Crystal record: CaIrNi (Imma)

The starting structure is a calculated one from the Open Quantum Materials Database.

The geometry is from r2SCAN (VASP, 450 eV cutoff) under symmetry constraints. Values from the hybrid HSE06 (our DFT code), PBEsol (VASP) and the machine-learned potential PET-OMat-S follow a separate relaxation.

Computing times, on virtual CPUs of a shared AMD EPYC server
Method | k-points | One run
r2SCAN (VASP) | 10×10×10 | not given
PBEsol (VASP) | 10×10×10 | not given
r2SCAN+rVV10 (our DFT code) | 10×10×10 | 72 s on 1 CPU
HSE06 (our DFT code) | 8×8×8 | 2.3 min on 8 CPUs
HISS (our DFT code) | 8×8×8 | 2.2 min on 8 CPUs
PET-OMat-S | n/a | under 1 s on 1 CPU
PBEsol+DMFT (w2dynamics) | 8×8×8 | not given
One run is the wall time to compute the 6-atom cell from scratch, at fixed geometry with those k-points, plus any analysis of its bands, orbitals and charges, which differs between methods. DMFT's k-points and times are for primitive cells, which can have fewer atoms, and one run covers its bands and all the iterations of its loop.

The properties listed below are for a state with no moment on Ni. Optical values are for the mean permittivity over polarisations, from direct transitions, broadened by 0.1 eV or more, and lack excitons, local fields and phonons. They have a k-mesh of their own (16×16×16), which can leave them a few per cent off. Free electrons have Gaussian fillings of 0.2 eV here, and an assumed damping of 0.1 eV. In tests on known metals, the reflectance of orange or red light was typically 5 points off, but up to 30 in coloured ones such as copper and gold. In tests on known crystals, the index and extinction at 193 nm were typically 0.1 off, and at times 0.6. HSE06 tends to make a metal's bands too wide and its moments too large, so a GGA is often nearer to measurement. The density of states is a broadened average over interpolated bands, and can be 20% or more from the value at the Fermi level itself. A review of the runs doubts the density of states from HSE06 (our DFT code) and HISS (our DFT code), as the k-mesh, or the interpolation on it, may be too coarse.

The crystal is orthorhombic (Imma). Its primitive cell in extended XYZ format, in Å:
6
Lattice="-2.5734 2.5971 3.6893 2.5734 -2.5971 3.6893 2.5734 2.5971 -3.6893" pbc="T T T"
Ca 2.573 1.299 0.933
Ca 0 1.299 2.756
Ni 1.287 -1.299 1.845
Ni 1.287 1.299 -1.845
Ir 0 2.597 0
Ir 0 0 0

Property | Method and value
Formation energy (eV/atom) | r2SCAN gives −0.401, HSE06 gives −0.310, PBEsol gives −0.357, PET-OMat-S gives −0.379
Volume per atom (Å³) | r2SCAN gives 16.44, HSE06 gives 16.42, PBEsol gives 16.09, PET-OMat-S gives 16.72
Reflectance at 589 nm (%) | r2SCAN gives 64.8, PBEsol gives 65.7
Refractive index at 589 nm | r2SCAN gives 2.36, PBEsol gives 2.40
Extinction coefficient at 193 nm | r2SCAN gives 1.73, PBEsol gives 1.80
Bulk modulus (GPa) | PET-OMat-S gives 128
Density of states at E_F (states/eV per atom) | r2SCAN gives 0.67, HSE06 gives 0.44, PBEsol gives 0.70

It has no band gap in r2SCAN, and the states at the Fermi level are mainly Ir d and Ni d. It has none in HSE06 or HISS either. BLYP in the program Quantum ESPRESSO disagrees on the formation energy, giving −0.557 eV/atom. Dynamical mean-field theory (PBEsol+DMFT in w2dynamics; U = 8.5 eV and J = 0.93 eV on Ni d) describes the paramagnet at 600 K. Such results depend on U and J. The paramagnet is a Fermi liquid. It has a mass enhancement of 1.4 and no large unscreened d moment.

At 0 K, PET-OMat-S finds no imaginary vibration in a supercell of 48 atoms.